Computed properties of Ag4Ga (I-42m)

Ag4Ga was built from Au4Si (I-42m) by replacing Si by Ga, then replacing Au by Ag.

How was it computed?
VASP relaxed the cell in r2SCAN, with PBE PAW potentials (Ga_d, Ag), a 500 eV cutoff, Gaussian smearing of 0.1 eV. A copy was also relaxed with PBEsol (VASP) and the machine-learned potential PET-OMat-S.

Computing times, on virtual CPUs of a shared Intel Xeon server
Method | k-points | One run
r2SCAN (VASP) | 9×9×9 | not given
r2SCAN (GPAW) | 9×9×9 | 2.8 min on 8 CPUs
PBEsol (VASP) | 9×9×9 | not given
r2SCAN+D4 (VASP) | 9×9×9 | not given
PET-OMat-S | n/a | 1.5 s on 1 CPU
One run is the wall time to compute the 5-atom cell from scratch, at fixed geometry with those k-points, plus any analysis of its bands, orbitals and charges, which differs between methods.

A machine-learned potential finds that this structure, once disturbed, distorts and gains at least 98 meV per atom. The density of states is a broadened average over interpolated bands, and can be 20% or more from the value at the Fermi level itself.

Where are the atoms?
The crystal is tetragonal (I-42m). Its primitive cell in JSON:
{"lattice_angstrom": [[-2.769, 2.769, 3.0345], [2.769, -2.769, 3.0345], [2.769, 2.769, -3.0345]], "species": ["Ga", "Ag", "Ag", "Ag", "Ag"], "fractional": [[0.0, 0.0, 0.0], [0.5366, 0.1485, 0.0], [0.8515, 0.8515, 0.3881], [0.1485, 0.5366, 0.0], [0.4634, 0.4634, 0.6119]]}

What does the calculation predict?
Property | Method and value
Formation energy (eV/atom) | r2SCAN gives 0.118, PBEsol gives 0.115, PET-OMat-S gives 0.075
Volume per atom (Å³) | r2SCAN gives 18.61, PBEsol gives 17.96, PET-OMat-S gives 19.25
Density of states at E_F (states/eV per atom) | r2SCAN gives 0.41, PBEsol gives 0.42

It has no band gap in r2SCAN, and the states at the Fermi level are mainly Ag p, Ag d and Ga p.

What has been measured?
A sample of this composition has been made, with a cell that fits P63/mmc (Zhang et al., 2005).

What is known of its stability?
At 0 K, PET-OMat-S finds it unstable against strain. In r2SCAN it is unstable against its elements.